Crystal record: FeRu3Zn2Si2 (I4mm)

FeRu3Zn2Si2 was derived from Ru2ZnGe (P4/mmm; itself made from RuGa by substitution) by replacing 25% of the Ru by Fe in an ordered pattern, then replacing Ge by Si.

How was it computed?
PBE: plane-wave DFT (VASP), gave the structure
MACE-MPA-0: machine-learned potential, relaxed for itself

Computing times, on virtual CPUs of a shared server
Method | k-points | One run
PBE (VASP) | 8×8×8 | 3.9 min on 2 CPUs
MACE-MPA-0 | n/a | under 1 s on 1 CPU
One run is the wall time to compute the 8-atom cell from scratch, at fixed geometry with those k-points, plus any analysis of its bands, orbitals and charges, which differs between methods.

The density of states is a broadened average over interpolated bands, and can be 20% or more from the value at the Fermi level itself. Bulk FeRu3Zn2Si2 was computed with parallel spins. At its relaxed geometry under PBE, one antiparallel start ends about 40 meV per magnetic atom higher, and no other order was tried.

Where are the atoms?
The crystal is tetragonal (I4mm). Its primitive cell in extended XYZ format, in Å:
8
Lattice="-2.9266 2.9266 0 -2.9266 -2.9266 0 2.9266 0 6.0544" pbc="T T T"
Zn 0 0 0.016
Zn -2.927 0 0.016
Si 0 0 3.035
Si -2.927 0 3.035
Fe -1.463 -1.463 1.651
Ru -1.463 1.463 1.654
Ru -1.463 -1.463 4.335
Ru -1.463 1.463 4.421

What does the calculation predict?
Property | PBE | MACE-MPA-0
Formation energy (eV/atom) | −0.292 | −0.306
Spin moment per atom (μB) | 0.27 | n/a
Volume per atom (Å³) | 12.96 | 12.98
Bulk modulus (GPa) | n/a | 176
Density of states at E_F (states/eV per atom) | 0.82 | n/a

It has no band gap in PBE, and the states at the Fermi level are mainly Ru d and Fe d.

What is known of its stability?
At 0 K, MACE-MPA-0 finds no imaginary vibration in a supercell of 64 atoms.